Computed properties of ZrPt2S2Te4 (P3m1)

The starting structure is that of PtTe2 (P-3m1), with 1/3 of the Te replaced by S and 1/3 of the Pt replaced by Zr in one ordered arrangement.

How was it computed?
The geometry is from r2SCAN+rVV10 (our DFT code, 500 eV cutoff) under symmetry constraints. Single-point runs followed with the hybrid HSE06 (our DFT code). Values from rVV10 (our DFT code) follow a separate relaxation.

Computing times, on virtual CPUs of a shared AMD EPYC server
Method | k-points | One run
r2SCAN+rVV10 (our DFT code) | 10×10×2 | 84 s on 1 CPU
rVV10 (our DFT code) | 10×10×2 | 55 s on 1 CPU
r2SCAN+rVV10+SOC (our DFT code) | 10×10×2 | 1.8 min on 2 CPUs
HSE06 (our DFT code) | 10×10×2 | 63 s on 8 CPUs
HISS (our DFT code) | 10×10×2 | 62 s on 8 CPUs
One run is the wall time to compute the 9-atom cell from scratch, at fixed geometry with those k-points, plus any analysis of its bands, orbitals and charges, which differs between methods.

The formation energy's elemental references include the S8 molecule. HSE06 tends to make a metal's bands too wide and its moments too large, so a GGA is often nearer to measurement. The density of states is a broadened average over interpolated bands, and can be 20% or more from the value at the Fermi level itself.

Where are the atoms?
The crystal is trigonal (P3m1). Its primitive cell in POSCAR format:
ZrPt2S2Te4
1.0
-1.9212 3.3277 0
-1.9212 -3.3277 0
0 0 17.0291
S Zr Te Pt
2 1 4 2
Direct
0.3333 0.6667 0.0775
0.6667 0.3333 0.9497
0 0 0.6817
0.6667 0.3333 0.2193
0.6667 0.3333 0.5736
0.3333 0.6667 0.3905
0.3333 0.6667 0.7897
0 0 0.014
0 0 0.3041

What does the calculation predict?
Property | Method and value
Formation energy (eV/atom) | r2SCAN+rVV10 gives −0.595, rVV10 gives −0.492
Volume per atom (Å³) | r2SCAN+rVV10 gives 24.19, rVV10 gives 25.15
Bulk modulus (GPa) | rVV10 gives 45
Density of states at E_F (states/eV per atom) | r2SCAN+rVV10 gives 0.38, HSE06 gives 0.23, rVV10 gives 0.47
Shear modulus (GPa) | rVV10 gives 26

It has no band gap in r2SCAN+rVV10, and the states at the Fermi level are mainly Te p, S p and Pt d. It has none in HSE06 or HISS either. LDA in the program VASP disagrees on the volume per atom, giving 22.38 Å³.

What is known of its stability?
At 0 K, r2SCAN+rVV10 finds no imaginary vibration at the zone centre.